Relaxed structures: CuZnS2

Films of CuZnS2 with (11-20) faces were cut to different thicknesses. Each has the bulk's composition, and bare surfaces. The in-plane lattice was held at the bulk's, and all atoms relaxed.

CuZnS2 (P3m1), relaxed in PBE:
{"group": "P3m1", "cell": {"a": 3.763, "c": 12.347}, "sites": [["Cu", "1a", 0, 0, 0.2438], ["Cu", "1c", "2/3", "1/3", 0.0013], ["S", "1a", 0, 0, 0.43], ["S", "1b", "1/3", "2/3", 0.9469], ["S", "1c", "2/3", "1/3", 0.1863], ["S", "1c", "2/3", "1/3", 0.6879], ["Zn", "1b", "1/3", "2/3", 0.7565], ["Zn", "1c", "2/3", "1/3", 0.4973]]}

The (11-20) surface of CuZnS2 (P3m1), 3.8 Å film, relaxed in PBE:
16
Lattice="12.3473 0 0 0 6.5181 0 0 0 14.8816" pbc="T T F"
S 0.797 3.076 6.211
S 3.898 1.077 6.302
S 7.055 5.608 6.329
S 10.301 1.034 6.789
Zn 6.024 0.946 7.117
Cu 9.122 5.763 7.085
Zn 2.868 2.912 7.167
Cu 0.065 1.312 7.288
Cu 0.065 4.571 7.593
Zn 2.868 6.171 7.715
Cu 9.122 2.504 7.797
Zn 6.024 4.206 7.765
S 10.301 4.293 8.092
S 7.055 2.348 8.553
S 3.898 4.336 8.58
S 0.797 6.335 8.67

The (11-20) surface of CuZnS2 (P3m1), 5.6 Å film, relaxed in PBE:
24
Lattice="12.3473 0 0 0 6.5181 0 0 0 16.7632" pbc="T T F"
S 3.827 0.95 6.317
S 7.027 5.273 6.343
S 0.794 3.504 6.414
S 10.195 0.999 6.558
Zn 6.038 0.736 6.823
Zn 2.949 2.965 6.818
Cu 12.246 1.572 6.941
Cu 9.113 5.71 6.947
S 0.682 0.052 8.382
Zn 3.111 0.054 8.382
S 7.073 2.121 8.382
Cu 9.415 2.092 8.382
S 3.945 4.35 8.382
Zn 6.331 4.344 8.382
S 10.107 4.318 8.382
Cu 0.036 4.431 8.382
Cu 12.246 1.572 9.822
Cu 9.113 5.71 9.816
Zn 6.038 0.736 9.94
Zn 2.949 2.965 9.945
S 10.195 0.999 10.205
S 0.794 3.504 10.349
S 3.827 0.95 10.446
S 7.027 5.273 10.42

The (11-20) surface of CuZnS2 (P3m1), 7.5 Å film, relaxed in PBE:
32
Lattice="12.3473 0 0 0 6.5181 0 0 0 18.6448" pbc="T T F"
S 3.828 0.978 6.248
S 7.042 5.387 6.327
S 0.764 3.446 6.37
S 10.223 0.98 6.543
Zn 6.005 0.808 6.875
Zn 2.905 2.929 6.898
Cu 12.289 1.519 7.021
Cu 9.114 5.715 7.031
Cu 9.396 2.13 8.239
Zn 3.056 6.51 8.207
Cu 12.334 4.332 8.293
Zn 6.284 4.393 8.28
S 7.067 2.188 8.363
S 3.894 4.322 8.44
S 0.675 6.503 8.43
S 10.076 4.35 8.453
S 3.894 1.063 10.205
S 10.076 1.091 10.192
S 0.675 3.244 10.215
S 7.067 5.447 10.282
Zn 6.284 1.134 10.365
Cu 12.334 1.073 10.352
Zn 3.056 3.251 10.438
Cu 9.396 5.389 10.406
Cu 9.114 2.456 11.614
Cu 12.289 4.778 11.624
Zn 2.905 6.188 11.747
Zn 6.005 4.067 11.77
S 10.223 4.239 12.102
S 0.764 0.187 12.274
S 7.042 2.128 12.318
S 3.828 4.237 12.397

The (11-20) surface of CuZnS2 (P3m1), 9.4 Å film, relaxed in PBE:
40
Lattice="12.3473 0 0 0 6.5181 0 0 0 20.5264" pbc="T T F"
S 3.824 0.967 6.261
S 7.063 5.378 6.317
S 0.726 3.404 6.403
S 10.155 0.994 6.634
Zn 6.011 0.789 6.841
Zn 2.887 2.929 6.84
Cu 12.244 1.481 7.039
Cu 9.108 5.682 7.116
Zn 3.076 0.019 8.258
S 7.047 2.199 8.337
Cu 9.359 2.166 8.347
S 3.904 4.343 8.343
Zn 6.269 4.399 8.268
Cu 0.047 4.336 8.36
S 0.7 6.483 8.43
S 10.113 4.314 8.5
Cu 0.008 1.083 10.263
S 3.857 1.06 10.263
Zn 6.229 1.129 10.263
S 10.064 1.153 10.263
S 0.723 3.278 10.263
Zn 3.083 3.276 10.263
S 7.002 5.435 10.263
Cu 9.303 5.491 10.263
S 10.113 4.314 12.026
S 0.7 6.483 12.096
S 7.047 2.199 12.19
Cu 9.359 2.166 12.179
Cu 0.047 4.336 12.167
S 3.904 4.343 12.183
Zn 3.076 0.019 12.269
Zn 6.269 4.399 12.259
Cu 9.108 5.682 13.41
Cu 12.244 1.481 13.488
Zn 6.011 0.789 13.685
Zn 2.887 2.929 13.686
S 10.155 0.994 13.892
S 0.726 3.404 14.123
S 7.063 5.378 14.21
S 3.824 0.967 14.265
